Mn2CuSSe2 (P3m1)

This crystal was derived from Mn2NiSSe2 (P3m1; itself made from MnSe by substitution) by replacing Ni by Cu.

How was it computed?
The geometry is from PBEsol (Quantum ESPRESSO, 45 Ry cutoff) under symmetry constraints. Single-point runs followed with LDA (VASP).

Computing times, on virtual CPUs of a shared server
Method | k-points | One run
PBEsol (Quantum ESPRESSO) | 12×12×4 | 3.1 min on 8 CPUs
LDA (VASP) | 12×12×4 | not given
One run is the wall time to compute the 6-atom cell from scratch, at fixed geometry with those k-points, plus any analysis of its bands, orbitals and charges, which differs between methods.

A machine-learned potential finds that this structure, once disturbed, distorts and gains at least 37 meV per atom. The density of states is a broadened average over interpolated bands, and can be 20% or more from the value at the Fermi level itself. The formation energy's elemental references include antiferromagnetic fcc Mn and the S8 molecule. The spins were started parallel, and another order may lie lower.

Where are the atoms?
The crystal is trigonal, P3m1 (No. 156), with a = 3.591 Å, c = 8.852 Å. Its sites are S 1a (0, 0, 0.505); Mn 1a (0, 0, 0.997), 1b (1/3, 2/3, 0.355); Cu 1c (2/3, 1/3, 0.643); Se 1b (1/3, 2/3, 0.830), 1c (2/3, 1/3, 0.171).

What does the calculation predict?
Property | Method and value
Formation energy (eV/atom) | PBEsol gives −0.302
Spin moment per atom (μB) | PBEsol gives 1.39, LDA gives 1.32
Volume per atom (Å³) | PBEsol gives 16.47
Density of states at E_F (states/eV per atom) | PBEsol gives 0.41, LDA gives 0.53

It has no band gap in PBEsol. The machine-learned potential MACE-MPA-0 has no result, as it relaxes the parent to another structure.